Computed properties of Zr2O2TeS (Cm)

This crystal was derived from ZrSeTe (Cmc21) by replacing Se by O, then replacing 50% of the Te by S in an ordered pattern.

How was it computed?
Structure relaxed by r2SCAN+D3(BJ) in the program VASP. Also run on that structure: the hybrid HSE06+D3(BJ) (VASP). Relaxed separately: rev-vdW-DF2 (VASP).

Computing times, on virtual CPUs of a shared Intel Xeon server
Method | k-points | One run
r2SCAN+D3(BJ) (VASP) | 9×9×9 | not given
r2SCAN+D3(BJ) (GPAW) | 9×9×9 | 2.6 h on 8 CPUs
rev-vdW-DF2 (VASP) | 9×9×9 | not given
MS-PBEl (VASP) | 9×9×9 | not given
HSE06+D3(BJ) (VASP) | 5×5×5 | not given
One run is the wall time to compute the 12-atom cell from scratch, at fixed geometry with those k-points, plus any analysis of its bands, orbitals and charges, which differs between methods.

Spin-orbit coupling is left out of the properties listed below, though the crystal holds Te. The formation energy's elemental references include the S8 molecule.

Where are the atoms?
data_Zr2O2TeS
_symmetry_space_group_name_H-M 'Cm'
_symmetry_Int_Tables_number 8
_cell_length_a 20.662
_cell_length_b 3.578
_cell_length_c 6.195
_cell_angle_alpha 90
_cell_angle_beta 107.33
_cell_angle_gamma 90
loop_
_atom_site_label
_atom_site_fract_x
_atom_site_fract_y
_atom_site_fract_z
O1 0.2927 0 0.3
O2 0.7938 0 0.7907
O3 0.5473 0 0.5374
O4 0.0424 0 0.0479
Zr1 0.0211 0 0.3557
Zr2 0.5146 0 0.8386
Zr3 0.7654 0 0.4396
Zr4 0.2665 0 0.9283
S1 0.1817 0 0.5196
Te1 0.6658 0 0.0019
S2 0.9346 0 0.5955
Te2 0.417 0 0.0878

What is known of its stability?
Its r2SCAN+D3(BJ) energy of mixing from ZrOTe and ZrOS in the P63mc structure is +44 meV/atom.

What does the calculation predict?
Property | r2SCAN+D3(BJ) | HSE06+D3(BJ) | rev-vdW-DF2
Band gap (eV) | 0.28 | 0.74 | 0.00
Formation energy (eV/atom) | −2.439 | n/a | −2.306
Volume per atom (Å³) | 18.22 | n/a | 18.34